Relaxed structures: As2Se3

Sheets with different numbers of (0001) layers were taken from layered As2Se3, stacked as in the bulk. Each sheet stands free in vacuum, and its atoms and in-plane lattice relaxed.

As2Se3 (R-3m), relaxed in PBE+D3(BJ) (Quantum ESPRESSO):
{"group": "R-3m", "cell": {"a": 3.773, "c": 27.149}, "sites": [["As", "6c", 0, 0, 0.3973], ["Se", "3a", 0, 0, 0], ["Se", "6c", 0, 0, 0.2153]]}

As2Se3 (R-3m), relaxed in PBE+D3 (VASP):
{"group": "R-3m", "cell": {"a": 3.801, "c": 27.887}, "sites": [["As", "6c", 0, 0, 0.3961], ["Se", "3a", 0, 0, 0], ["Se", "6c", 0, 0, 0.2182]]}

As2Se3 (R-3m), relaxed in LDA (CP2K):
{"group": "R-3m", "cell": {"a": 3.751, "c": 26.78}, "sites": [["As", "6c", 0, 0, 0.3973], ["Se", "3a", 0, 0, 0], ["Se", "6c", 0, 0, 0.2148]]}

A sheet of As2Se3 (R-3m), 1 layer, relaxed in PBE+D3(BJ) (Quantum ESPRESSO):
5
Lattice="3.7538 0 0 -1.8769 3.2509 0 0 0 19.4109" pbc="T T F"
Se 0 2.167 6.48
As 1.877 1.084 7.955
Se 0 0 9.705
As 0 2.167 11.455
Se 1.877 1.084 12.931

A sheet of As2Se3 (R-3m), 1 layer, relaxed in PBE+D3 (VASP):
5
Lattice="3.7871 0 0 -1.8936 3.2797 0 0 0 19.4109" pbc="T T F"
Se 0 2.186 6.476
As 1.894 1.093 7.945
Se 0 0 9.705
As 0 2.186 11.466
Se 1.894 1.093 12.935

A sheet of As2Se3 (R-3m), 1 layer, relaxed in LDA (CP2K):
5
Lattice="3.7212 0 0 -1.8606 3.2226 0 0 0 19.4109" pbc="T T F"
Se 0 2.148 6.519
As 1.861 1.074 7.982
Se 0 0 9.705
As 0 2.148 11.429
Se 1.861 1.074 12.892

A sheet of As2Se3 (R-3m), 2 layers, relaxed in PBE+D3(BJ) (Quantum ESPRESSO):
10
Lattice="3.7626 0 0 -1.8813 3.2585 0 0 0 28.4957" pbc="T T F"
Se 0 2.172 6.484
As 1.881 1.086 7.951
Se 0 0 9.7
As 0 2.172 11.44
Se 1.881 1.086 12.918
Se 0 0 15.578
As 0 2.172 17.056
Se 1.881 1.086 18.796
As 0 0 20.544
Se 0 2.172 22.012

A sheet of As2Se3 (R-3m), 2 layers, relaxed in PBE+D3 (VASP):
10
Lattice="3.7931 0 0 -1.8966 3.2849 0 0 0 28.4957" pbc="T T F"
Se 0 2.19 6.356
As 1.897 1.095 7.819
Se 0 0 9.579
As 0 2.19 11.331
Se 1.897 1.095 12.8
Se 0 0 15.695
As 0 2.19 17.164
Se 1.897 1.095 18.917
As 0 0 20.677
Se 0 2.19 22.14

A sheet of As2Se3 (R-3m), 2 layers, relaxed in LDA (CP2K):
10
Lattice="3.7351 0 0 -1.8676 3.2347 0 0 0 28.4957" pbc="T T F"
Se 0 2.156 6.591
As 1.868 1.078 8.042
Se 0 0 9.764
As 0 2.156 11.48
Se 1.868 1.078 12.953
Se 0 0 15.542
As 0 2.156 17.015
Se 1.868 1.078 18.732
As 0 0 20.453
Se 0 2.156 21.905
